Relaxed structures: CuInSe2

Films of CuInSe2 with (110) faces were cut to different thicknesses. Each has the bulk's composition, and bare surfaces. The in-plane lattice was held at the bulk's, and all atoms relaxed.

The (110) surface of CuInSe2 (I-42d), 4.2 Å film, relaxed in PBE (VASP):
8
Lattice="7.2224 0 0 -2.4479 6.7949 0 0 0 15.3348" pbc="T T F"
Se 3.997 2.617 6.316
Se -1.222 5.668 6.631
In 3.255 0.36 7.271
Cu 5.938 3.246 7.485
Cu 2.327 3.246 7.85
In 6.866 0.36 8.064
Se 2.389 5.668 8.704
Se 0.385 2.617 9.019
